Crystal record: ZrNb3O8 (P2/m)

ZrNb3O8 was modelled from ZrTi3O8 (P2/m; itself made from TiO2 by substitution) by replacing Ti by Nb.

How was it computed?
Structure relaxed by PBEsol in the program VASP. Relaxed separately: the machine-learned potential SevenNet-0.

Computing times, on virtual CPUs of a shared server
Method | k-points | One run
PBEsol (VASP) | 7×11×4 | 2.8 min on 4 CPUs
SevenNet-0 | n/a | under 1 s on 1 CPU
One run is the wall time to compute the 12-atom cell from scratch, at fixed geometry with those k-points, plus any analysis of its bands, orbitals and charges, which differs between methods.

A machine-learned potential finds that this structure, once disturbed, distorts and gains at least 27 meV per atom. The density of states is a broadened average over interpolated bands, and can be 20% or more from the value at the Fermi level itself.

Where are the atoms?
The crystal is monoclinic (P2/m). Its primitive cell in fractional coordinates:
a, b, c = 4.873, 3.022, 9.756 Å; α, β, γ = 90°, 90.52°, 90°
O 0.711 0.5 0.1021
O 0.7915 0 0.8533
O 0.2085 0 0.1467
O 0.289 0.5 0.8979
O 0.7024 0.5 0.6039
O 0.8056 0 0.3477
O 0.1944 0 0.6523
O 0.2976 0.5 0.3961
Nb 0.5 0 0
Nb 0.9984 0.5 0.7536
Nb 0.0016 0.5 0.2464
Zr 0.5 0 0.5

What does the calculation predict?
Property | PBEsol | SevenNet-0
Formation energy (eV/atom) | −2.816 | −2.641
Volume per atom (Å³) | 11.97 | 12.60
Bulk modulus (GPa) | n/a | 203
Density of states within 0.4 eV of E_F (states/eV per atom) | 0.47 | n/a

It has no band gap in PBEsol, and the states at the Fermi level are mainly Nb d.

What is known of its stability?
At 0 K, SevenNet-0 finds it unstable, with imaginary vibration in a supercell of 48 atoms (down to 142i cm⁻¹).